Relaxed structures: Co2Zn2Ge

In Co2Zn2Ge, every Co atom was replaced by Fe or Ni. Each began in the structure of Co2Zn2Ge, and the atoms and the lattice relaxed within its symmetry.

Co2Zn2Ge (P-3m1), relaxed in r2SCAN-L (VASP):
{"group": "P-3m1", "cell": {"a": 3.961, "c": 4.978}, "sites": [["Co", "2d", "1/3", "2/3", 0.1207], ["Ge", "1a", 0, 0, 0], ["Zn", "2d", "1/3", "2/3", 0.6204]]}

Co2Zn2Ge (P-3m1), relaxed in HSEsol (our DFT code):
{"group": "P-3m1", "cell": {"a": 3.895, "c": 4.905}, "sites": [["Co", "2d", "1/3", "2/3", 0.1171], ["Ge", "1a", 0, 0, 0], ["Zn", "2d", "1/3", "2/3", 0.6218]]}

Fe2Zn2Ge (P-3m1), spin-polarized, relaxed in PBEsol (our DFT code):
{"group": "P-3m1", "cell": {"a": 4.036, "c": 4.953}, "sites": [["Fe", "2d", "1/3", "2/3", 0.0921], ["Ge", "1a", 0, 0, 0], ["Zn", "2d", "1/3", "2/3", 0.6024]]}

Fe2Zn2Ge (P-3m1), spin-polarized, relaxed in HSEsol (our DFT code):
{"group": "P-3m1", "cell": {"a": 4.113, "c": 5.068}, "sites": [["Fe", "2d", "1/3", "2/3", 0.0941], ["Ge", "1a", 0, 0, 0], ["Zn", "2d", "1/3", "2/3", 0.6048]]}

Fe2Zn2Ge (P-3m1), spin-polarized, relaxed in HSE06 (our DFT code):
{"group": "P-3m1", "cell": {"a": 4.174, "c": 5.136}, "sites": [["Fe", "2d", "1/3", "2/3", 0.093], ["Ge", "1a", 0, 0, 0], ["Zn", "2d", "1/3", "2/3", 0.6042]]}

Ni2Zn2Ge (P-3m1), relaxed in r2SCAN-L (VASP):
{"group": "P-3m1", "cell": {"a": 3.968, "c": 5.029}, "sites": [["Ge", "1a", 0, 0, 0], ["Ni", "2d", "1/3", "2/3", 0.1296], ["Zn", "2d", "1/3", "2/3", 0.6246]]}

Ni2Zn2Ge (P-3m1), relaxed in HSEsol (our DFT code):
{"group": "P-3m1", "cell": {"a": 3.913, "c": 4.967}, "sites": [["Ge", "1a", 0, 0, 0], ["Ni", "2d", "1/3", "2/3", 0.1277], ["Zn", "2d", "1/3", "2/3", 0.6284]]}
